Crystal record: Zn7S3TeSe3 (Cm)

Zn7S3TeSe3 was built from Zn7S3Te4 (Imm2; itself made from ZnTe by substitution) by replacing 75% of the Te by Se in an ordered pattern.

Method
r2SCAN: meta-GGA DFT (VASP), gave the structure
HSE06: hybrid DFT (VASP), at the r2SCAN geometry

Computing times, on virtual CPUs of a shared Intel Xeon server
Method | k-points | One run
r2SCAN (VASP) | 6×6×6 | 4.6 min on 16 CPUs
HSE06 (VASP) | 3×3×3 | 12 min on 16 CPUs
One run is the wall time to compute the 14-atom cell from scratch, at fixed geometry with those k-points, plus any analysis of its bands, orbitals and charges, which differs between methods.

Spin-orbit coupling is left out of the properties listed below, though the crystal holds Te. The formation energy's elemental references include the S8 molecule.

Properties
Property | Method and value
Band gap (eV) | r2SCAN gives 1.36, HSE06 gives 1.89
Formation energy (eV/atom) | r2SCAN gives −0.838
Volume per atom (Å³) | r2SCAN gives 22.06
Harmonic-mean electron mass (m_e) | r2SCAN gives 0.149

In r2SCAN the gap is direct; the valence edge is mainly Te p and Se p. PBEsol in the program VASP disagrees on the band gap, giving 0.78 eV.

Stability
At 0 K, the machine-learned potential MACE-MPA-0 finds no imaginary vibration in a supercell of 56 atoms. Its r2SCAN energy of mixing from Zn7S3Te4 and Zn7S3Se4 in the Imm2 structure is +6 meV/atom.

Structure
data_Zn7S3TeSe3
_symmetry_space_group_name_H-M 'Cm'
_symmetry_Int_Tables_number 8
_cell_length_a 28.421
_cell_length_b 3.97
_cell_length_c 5.583
_cell_angle_alpha 90
_cell_angle_beta 101.32
_cell_angle_gamma 90
loop_
_atom_site_label
_atom_site_fract_x
_atom_site_fract_y
_atom_site_fract_z
S1 0.5675 0 0.3156
S2 0.0002 0 0.7474
S3 0.4352 0 0.1845
Zn1 0.7865 0 0.3278
Zn2 0.2084 0 0.7114
Zn3 0.6361 0 0.1408
Zn4 0.066 0 0.5498
Zn5 0.5013 0 0.9859
Zn6 0.9341 0 0.4173
Zn7 0.3675 0 0.8724
Te1 0.2876 0 0.0373
Se1 0.7092 0 0.4601
Se2 0.1362 0 0.8855
Se3 0.864 0 0.6142